Relaxed structures: HfWTi2O8

A uniaxial stress strained HfWTi2O8 along [100]. Positive strain is tensile. Indices refer to the conventional cell of the ordered crystal (Pm). The atoms and the rest of the lattice relaxed, so that the only stress is the imposed one.

HfWTi2O8 (Pm), relaxed in r2SCAN (VASP):
{"group": "Pm", "cell": {"a": 4.721, "b": 3.016, "c": 9.44, "beta": 90.66}, "sites": [["Hf", "1b", 0.9904, 0.5, 0.5068], ["O", "1a", 0.198, 0, 0.6053], ["O", "1a", 0.2068, 0, 0.0964], ["O", "1a", 0.7919, 0, 0.3941], ["O", "1a", 0.8093, 0, 0.903], ["O", "1b", 0.3095, 0.5, 0.35], ["O", "1b", 0.3095, 0.5, 0.8515], ["O", "1b", 0.6833, 0.5, 0.6596], ["O", "1b", 0.7189, 0.5, 0.1485], ["Ti", "1a", 0.495, 0, 0.7568], ["Ti", "1b", 0.995, 0.5, 0.9894], ["W", "1a", 0.4924, 0, 0.2386]]}

HfWTi2O8 (Pm), -1.5% uniaxial strain along [100], relaxed in r2SCAN (VASP):
{"group": "Pm", "cell": {"a": 4.651, "b": 3.023, "c": 9.526, "beta": 90.64}, "sites": [["Hf", "1b", 0.9905, 0.5, 0.5069], ["O", "1a", 0.2032, 0, 0.6027], ["O", "1a", 0.2108, 0, 0.0943], ["O", "1a", 0.7884, 0, 0.396], ["O", "1a", 0.8041, 0, 0.9055], ["O", "1b", 0.3039, 0.5, 0.8491], ["O", "1b", 0.3054, 0.5, 0.3474], ["O", "1b", 0.6881, 0.5, 0.6621], ["O", "1b", 0.724, 0.5, 0.151], ["Ti", "1a", 0.4948, 0, 0.7569], ["Ti", "1b", 0.9941, 0.5, 0.9896], ["W", "1a", 0.4927, 0, 0.2386]]}

HfWTi2O8 (Pm), -1.5% uniaxial strain along [100], relaxed in PBEsol (VASP):
{"group": "Pm", "cell": {"a": 4.649, "b": 2.999, "c": 9.524, "beta": 90.72}, "sites": [["Hf", "1b", 0.9906, 0.5, 0.508], ["O", "1a", 0.2068, 0, 0.6023], ["O", "1a", 0.2093, 0, 0.0944], ["O", "1a", 0.7867, 0, 0.3959], ["O", "1a", 0.8038, 0, 0.9054], ["O", "1b", 0.3004, 0.5, 0.3457], ["O", "1b", 0.3039, 0.5, 0.849], ["O", "1b", 0.6897, 0.5, 0.6627], ["O", "1b", 0.721, 0.5, 0.1495], ["Ti", "1a", 0.4971, 0, 0.7581], ["Ti", "1b", 0.997, 0.5, 0.9899], ["W", "1a", 0.4936, 0, 0.2392]]}

HfWTi2O8 (Pm), -3% uniaxial strain along [100], relaxed in r2SCAN (VASP):
{"group": "Pm", "cell": {"a": 4.58, "b": 3.029, "c": 9.611, "beta": 90.62}, "sites": [["Hf", "1b", 0.9906, 0.5, 0.507], ["O", "1a", 0.2087, 0, 0.6001], ["O", "1a", 0.215, 0, 0.0922], ["O", "1a", 0.7846, 0, 0.398], ["O", "1a", 0.7987, 0, 0.9079], ["O", "1b", 0.2982, 0.5, 0.8466], ["O", "1b", 0.3009, 0.5, 0.3448], ["O", "1b", 0.6932, 0.5, 0.6645], ["O", "1b", 0.7293, 0.5, 0.1534], ["Ti", "1a", 0.4947, 0, 0.7571], ["Ti", "1b", 0.9931, 0.5, 0.9899], ["W", "1a", 0.4929, 0, 0.2386]]}

HfWTi2O8 (Pm), -3% uniaxial strain along [100], relaxed in PBEsol (VASP):
{"group": "Pm", "cell": {"a": 4.579, "b": 3.005, "c": 9.61, "beta": 90.69}, "sites": [["Hf", "1b", 0.9907, 0.5, 0.508], ["O", "1a", 0.2128, 0, 0.5995], ["O", "1a", 0.2138, 0, 0.0922], ["O", "1a", 0.7826, 0, 0.398], ["O", "1a", 0.7981, 0, 0.908], ["O", "1b", 0.2956, 0.5, 0.343], ["O", "1b", 0.2977, 0.5, 0.8463], ["O", "1b", 0.6953, 0.5, 0.6653], ["O", "1b", 0.7268, 0.5, 0.1522], ["Ti", "1a", 0.4967, 0, 0.7581], ["Ti", "1b", 0.996, 0.5, 0.9901], ["W", "1a", 0.4938, 0, 0.2392]]}

HfWTi2O8 (Pm), -4.5% uniaxial strain along [100], relaxed in r2SCAN (VASP):
{"group": "Pm", "cell": {"a": 4.509, "b": 3.035, "c": 9.691, "beta": 90.6}, "sites": [["Hf", "1b", 0.9908, 0.5, 0.507], ["O", "1a", 0.214, 0, 0.5977], ["O", "1a", 0.219, 0, 0.0904], ["O", "1a", 0.7809, 0, 0.3998], ["O", "1a", 0.7937, 0, 0.91], ["O", "1b", 0.2929, 0.5, 0.8444], ["O", "1b", 0.2965, 0.5, 0.3424], ["O", "1b", 0.6981, 0.5, 0.6667], ["O", "1b", 0.7342, 0.5, 0.1556], ["Ti", "1a", 0.4945, 0, 0.7572], ["Ti", "1b", 0.9924, 0.5, 0.9902], ["W", "1a", 0.4932, 0, 0.2386]]}

HfWTi2O8 (Pm), -4.5% uniaxial strain along [100], relaxed in PBEsol (VASP):
{"group": "Pm", "cell": {"a": 4.508, "b": 3.011, "c": 9.691, "beta": 90.66}, "sites": [["Hf", "1b", 0.9909, 0.5, 0.5081], ["O", "1a", 0.218, 0, 0.0903], ["O", "1a", 0.2183, 0, 0.5971], ["O", "1a", 0.7787, 0, 0.3999], ["O", "1a", 0.7928, 0, 0.9103], ["O", "1b", 0.291, 0.5, 0.3406], ["O", "1b", 0.2921, 0.5, 0.8439], ["O", "1b", 0.7004, 0.5, 0.6677], ["O", "1b", 0.7323, 0.5, 0.1546], ["Ti", "1a", 0.4964, 0, 0.7582], ["Ti", "1b", 0.9951, 0.5, 0.9903], ["W", "1a", 0.494, 0, 0.2392]]}

HfWTi2O8 (Pm), -4.5% uniaxial strain along [100], other dimensions held, relaxed in r2SCAN (VASP):
{"group": "Pm", "cell": {"a": 4.509, "b": 3.016, "c": 9.438, "beta": 90.63}, "sites": [["Hf", "1b", 0.9918, 0.5, 0.5074], ["O", "1a", 0.2183, 0, 0.0875], ["O", "1a", 0.2184, 0, 0.5972], ["O", "1a", 0.7793, 0, 0.4009], ["O", "1a", 0.7886, 0, 0.9105], ["O", "1b", 0.289, 0.5, 0.8436], ["O", "1b", 0.2965, 0.5, 0.3428], ["O", "1b", 0.6999, 0.5, 0.6682], ["O", "1b", 0.7387, 0.5, 0.1568], ["Ti", "1a", 0.4942, 0, 0.7575], ["Ti", "1b", 0.9914, 0.5, 0.9896], ["W", "1a", 0.4938, 0, 0.2379]]}

HfWTi2O8 (Pm), -4.5% uniaxial strain along [100], other dimensions held, relaxed in PBEsol (VASP):
{"group": "Pm", "cell": {"a": 4.508, "b": 2.993, "c": 9.434, "beta": 90.7}, "sites": [["Hf", "1b", 0.9922, 0.5, 0.5087], ["O", "1a", 0.2179, 0, 0.0873], ["O", "1a", 0.225, 0, 0.5957], ["O", "1a", 0.7767, 0, 0.4015], ["O", "1a", 0.7869, 0, 0.9114], ["O", "1b", 0.287, 0.5, 0.8424], ["O", "1b", 0.2899, 0.5, 0.3405], ["O", "1b", 0.7035, 0.5, 0.6697], ["O", "1b", 0.7368, 0.5, 0.1559], ["Ti", "1a", 0.4958, 0, 0.7585], ["Ti", "1b", 0.9937, 0.5, 0.9897], ["W", "1a", 0.4945, 0, 0.2386]]}
